Relaxed structures: PrCo2B2

In PrCo2B2, a fraction x of the Co atoms was replaced by Cu. Every composition used one cell of 10 atoms with 4 of these sites, and the atoms and the lattice relaxed.

PrCo2B2 (started in I4/mmm), spin-polarized, relaxed in PBEsol+U (our DFT code):
{"group": "Fmmm", "cell": {"a": 5.006, "b": 5.009, "c": 9.981}, "sites": [["B", "8i", 0, 0, 0.3368], ["Co", "8f", 0.25, 0.25, 0.25], ["Pr", "4a", 0, 0, 0]]}

PrCoCuB2 (F222), spin-polarized, relaxed in PBEsol (VASP):
{"group": "F222", "cell": {"a": 4.902, "b": 4.903, "c": 10.197}, "sites": [["B", "8g", 0, 0, 0.3551], ["Co", "4d", 0.25, 0.25, 0.75], ["Cu", "4c", 0.25, 0.25, 0.25], ["Pr", "4a", 0, 0, 0]]}

PrCoCuB2 (F222), spin-polarized, relaxed in r2SCAN (our DFT code):
{"group": "F222", "cell": {"a": 4.952, "b": 4.953, "c": 10.581}, "sites": [["B", "8g", 0, 0, 0.3482], ["Co", "4c", 0.25, 0.25, 0.25], ["Cu", "4d", 0.25, 0.25, 0.75], ["Pr", "4a", 0, 0, 0]]}

PrCu2B2 (Fmmm), spin-polarized, relaxed in PBEsol (VASP):
{"group": "Fmmm", "cell": {"a": 5.328, "b": 5.33, "c": 8.52}, "sites": [["B", "8i", 0, 0, 0.4], ["Cu", "8f", 0.25, 0.25, 0.25], ["Pr", "4a", 0, 0, 0]]}

PrCu2B2 (Fmmm), spin-polarized, relaxed in PBEsol+U (our DFT code):
{"group": "Fmmm", "cell": {"a": 5.407, "b": 5.41, "c": 8.606}, "sites": [["B", "8i", 0, 0, 0.401], ["Cu", "8f", 0.25, 0.25, 0.25], ["Pr", "4a", 0, 0, 0]]}

PrCu2B2 (Fmmm), spin-polarized, relaxed in r2SCAN (our DFT code):
{"group": "Fmmm", "cell": {"a": 5.437, "b": 5.44, "c": 8.567}, "sites": [["B", "8i", 0, 0, 0.4014], ["Cu", "8f", 0.25, 0.25, 0.25], ["Pr", "4a", 0, 0, 0]]}
